Computed properties of HfZrNb2Ga2 (P4/nmm)

HfZrNb2Ga2 was modelled from ZrNbGa (I4/mmm) by making a 1 + 1 superlattice of Zr and Hf (100) planes (on the ordered crystal's own axes), then rearranging the Hf and Zr atoms into a pattern of space group P4/nmm.

Method
r2SCAN: meta-GGA DFT (VASP), gave the structure
PBEsol: plane-wave DFT (VASP), relaxed for itself
PET-MAD-S 1.6: machine-learned potential, relaxed for itself

Computing times, on virtual CPUs of a shared Intel Xeon server
Method | k-points | One run
r2SCAN (VASP) | 9×9×2 | not given
PBEsol (VASP) | 9×9×2 | not given
MS2 (GPAW) | 9×9×2 | 4.7 min on 8 CPUs
rMS-RPBEl (VASP) | 9×9×2 | not given
PET-MAD-S 1.6 | n/a | under 1 s on 1 CPU
PBEsol+DMFT (w2dynamics) | 10×10×2 | not given
One run is the wall time to compute the 12-atom cell from scratch, at fixed geometry with those k-points, plus any analysis of its bands, orbitals and charges, which differs between methods. DMFT's k-points and times are for primitive cells, which can have fewer atoms, and one run covers its bands and all the iterations of its loop.

Optical values are for the mean permittivity over polarisations, from direct transitions, broadened by 0.1 eV or more, and lack excitons, local fields and phonons. They have a k-mesh of their own (12×12×4), which can leave them a few per cent off. Free electrons have Gaussian fillings of 0.2 eV here, and an assumed damping of 0.1 eV. In tests on known metals, the reflectance of orange or red light was typically 5 points off, but up to 30 in coloured ones such as copper and gold. In tests on known crystals, the index and extinction at 193 nm were typically 0.1 off, and at times 0.6.

Structure
The crystal is tetragonal (P4/nmm). Its primitive cell in POSCAR format:
HfZrNb2Ga2
1.0
0 3.8448 0
0 0 3.8448
15.1117 0 0
Ga Hf Zr Nb
4 2 2 4
Direct
0 0 0.6372
0.5 0.5 0.1337
0 0 0.3667
0.5 0.5 0.8632
0 0 0.8222
0.5 0.5 0.6783
0.5 0.5 0.3225
0 0 0.1779
0.5 0 0.5026
0 0.5 0.9978
0.5 0 0.9978
0 0.5 0.5026

Properties
Formation energy (eV/atom): r2SCAN gives −0.482, PBEsol gives −0.447, PET-MAD-S 1.6 gives −0.474
Volume per atom (Å³): r2SCAN gives 18.62, PBEsol gives 18.17, PET-MAD-S 1.6 gives 18.86
Reflectance at 589 nm (%): r2SCAN gives 50.7, PBEsol gives 51.3
Refractive index at 589 nm: r2SCAN gives 2.99, PBEsol gives 3.13
Extinction coefficient at 193 nm: r2SCAN gives 1.98, PBEsol gives 2.17

It has no band gap in r2SCAN, and the states at the Fermi level are mainly Nb d and Zr d. Dynamical mean-field theory (PBEsol+DMFT in w2dynamics; U = 3 eV and J = 0.48 eV on Nb d) describes the paramagnet at 600 K. Such results depend on U and J. The paramagnet is a Fermi liquid. It has a mass enhancement of 1.1 and no large unscreened d moment.

Stability
At 0 K, PET-MAD-S 1.6 finds almost no stiffness against one strain.